Crystal record: TaNb3Ir2Al6 (P3m1)

TaNb3Ir2Al6 was built from Ta2IrAl3 (P63/mmc) by replacing 75% of the Ta by Nb in an ordered pattern.

Method
Structure relaxed by r2SCAN in the program VASP. Relaxed separately: PBEsol (VASP), the machine-learned potential PET-OMat-S and BEEF-vdW (VASP).

Computing times, on virtual CPUs of a shared Intel Xeon server
Method | k-points | One run
r2SCAN (VASP) | 8×8×4 | 4.1 min on 2 CPUs
PBEsol (VASP) | 8×8×4 | 3.6 min on 1 CPU
BEEF-vdW (VASP) | 8×8×4 | 3.5 min on 2 CPUs
PET-OMat-S | n/a | under 1 s on 1 CPU
One run is the wall time to compute the 12-atom cell from scratch, at fixed geometry with those k-points, plus any analysis of its bands, orbitals and charges, which differs between methods.

BEEF-vdW is a GGA with nonlocal correlation for dispersion forces, fitted with surface chemistry in mind. The density of states is a broadened average over interpolated bands, and can be 20% or more from the value at the Fermi level itself.

Properties
Formation energy (eV/atom): r2SCAN gives −0.703, PBEsol gives −0.605, PET-OMat-S gives −0.595, BEEF-vdW gives −0.619
Volume per atom (Å³): r2SCAN gives 15.39, PBEsol gives 15.23, PET-OMat-S gives 15.70, BEEF-vdW gives 15.63
Bulk modulus (GPa): PET-OMat-S gives 164
Density of states within 0.4 eV of E_F (states/eV per atom): r2SCAN gives 0.51, PBEsol gives 0.53, BEEF-vdW gives 0.56

It has no band gap in r2SCAN, and the states at the Fermi level are mainly Nb d and Ir d.

Stability
At 0 K, PET-OMat-S finds no imaginary vibration in a supercell of 48 atoms.

Structure
The crystal is trigonal (P3m1). Its primitive cell in POSCAR format:
TaNb3Ir2Al6
1.0
5.1621 0 0
-2.581 4.4705 0
0 0 8.0004
Al Ta Nb Ir
6 1 3 2
Direct
0.8307 0.6613 0.2503
0.1694 0.3388 0.75
0.1694 0.8306 0.75
0.8307 0.1693 0.2503
0.3387 0.1693 0.2503
0.6612 0.8306 0.75
0.3333 0.6667 0.0716
0.6667 0.3333 0.9269
0.6667 0.3333 0.573
0.3333 0.6667 0.4273
0 0 0.0003
0 0 0.5001